Relaxed structures: In2Al5

A uniaxial stress strained In2Al5 along [11-20]. Positive strain is tensile. Indices refer to the conventional cell of the ordered crystal (R-3m). On the cubic axes of the simpler crystal in which Al and In aren't told apart, [11-20] is of the type <110>. The atoms and the rest of the lattice relaxed, so that the only stress is the imposed one.

In2Al5 (R-3m), -1.2% uniaxial strain along [11-20], relaxed in PBE (VASP):
{"group": "C2/m", "cell": {"a": 5.349, "b": 3.042, "c": 17.101, "beta": 92.7}, "sites": [["Al", "2a", 0, 0, 0], ["Al", "4i", 0.1554, 0, 0.436], ["Al", "4i", 0.1906, 0.5, 0.1288], ["In", "4i", 0.0943, 0.5, 0.7183]]}

In2Al5 (R-3m), +1.2% uniaxial strain along [11-20], relaxed in PBE (VASP):
{"group": "C2/m", "cell": {"a": 5.253, "b": 3.116, "c": 17.191, "beta": 98.2}, "sites": [["Al", "2a", 0, 0, 0], ["Al", "4i", 0.1008, 0.5, 0.871], ["Al", "4i", 0.1973, 0.5, 0.5642], ["In", "4i", 0.1761, 0, 0.7182]]}

In2Al5 (R-3m), +2.4% uniaxial strain along [11-20], relaxed in PBE (VASP):
{"group": "C2/m", "cell": {"a": 5.221, "b": 3.153, "c": 17.163, "beta": 98.19}, "sites": [["Al", "2a", 0, 0, 0], ["Al", "4i", 0.098, 0.5, 0.8708], ["Al", "4i", 0.1991, 0.5, 0.5641], ["In", "4i", 0.1704, 0, 0.7178]]}

In2Al5 (R-3m), +2.4% uniaxial strain along [11-20], other dimensions held, relaxed in PBE (VASP):
{"group": "C2/m", "cell": {"a": 5.333, "b": 3.153, "c": 16.995, "beta": 96.0}, "sites": [["Al", "2a", 0, 0, 0], ["Al", "4i", 0.147, 0, 0.4357], ["Al", "4i", 0.2074, 0.5, 0.1294], ["In", "4i", 0.0753, 0.5, 0.7178]]}
